Computed properties of CFN (P4/nmm)

This crystal was modelled from CBrN (P4/nmm) by replacing Br by F.

The geometry is from HSE06+D3 (VASP, 520 eV cutoff) under symmetry constraints. Values from r2SCAN+D3(BJ) (our DFT code), the machine-learned potential PET-MAD-S 1.6+D3(BJ) and r2SCAN+rVV10 (our DFT code) follow a separate relaxation.

Computing times, on virtual CPUs of a shared AMD EPYC server
Method | k-points | One run
HSE06+D3 (VASP) | 4×4×3 | not given
r2SCAN+D3(BJ) (our DFT code) | 7×7×6 | 20 s on 1 CPU
r2SCAN+rVV10 (our DFT code) | 7×7×6 | 12 s on 1 CPU
OFR2 (VASP) | 7×7×6 | not given
DSH (VASP) | 4×4×3 | not given
PET-MAD-S 1.6+D3(BJ) | n/a | under 1 s on 1 CPU
One run is the wall time to compute the 6-atom cell from scratch, at fixed geometry with those k-points, plus any analysis of its bands, orbitals and charges, which differs between methods. One run of DSH (VASP) leaves out the run for its permittivity. Semilocal runs correct the energies, forces and stresses of HSE06+D3 (VASP) for a coarse k-mesh, and a single run's time leaves them out.

The formation energy's elemental references include diamond-cubic C. HSE06+D3 (VASP): In tests on layered crystals, this functional mostly had a layer's own lattice within 1%, but put the layers 2 to 3% too far apart. The HSE06+D3 k-mesh is coarse, which can put its gap about 0.05 eV off.

Property | HSE06+D3 | r2SCAN+D3(BJ) | PET-MAD-S 1.6+D3(BJ) | r2SCAN+rVV10
Band gap (eV) | 7.20 | 6.11 | n/a | 6.01
Formation energy (eV/atom) | n/a | −0.104 | −0.150 | −0.102
Volume per atom (Å³) | 18.07 | 17.01 | 17.42 | 16.47
Harmonic-mean electron mass (m_e) | 0.722 | 0.713 | n/a | 0.694
Highest TO phonon at Γ (cm⁻¹) | n/a | n/a | 2417 | n/a

In HSE06+D3 the gap is indirect; the valence edge is mainly N p and C p. The hybrid DSH in the program VASP disagrees on the band gap, giving 10.94 eV. Local-orbital LDA in the program CP2K disagrees on the volume per atom, giving 14.93 Å³. The cohesive energies that follow leave out zero-point motion and spin-orbit coupling. Auxiliary-field quantum Monte Carlo (AFQMC, in our DFT code with VASP) gives a cohesive energy of 4.47 ± 0.05 eV/atom at the HSE06+D3 geometry, while PBEsol gives 5.06, r2SCAN gives 4.47, Hartree-Fock gives 2.46 and the RPA on Hartree-Fock's orbitals gives 4.00.

At 0 K, rVV10 in our DFT code finds almost no stiffness against one strain.

{"space_group": "P4/nmm (No. 129, origin choice 1)", "abc_angstrom": [4.484, 4.484, 5.393], "angles": [90, 90, 90], "sites": [["C", "2c", 0.5, 0, 0.4164], ["N", "2c", 0, 0.5, 0.3696], ["F", "2c", 0.5, 0, 0.1835]]}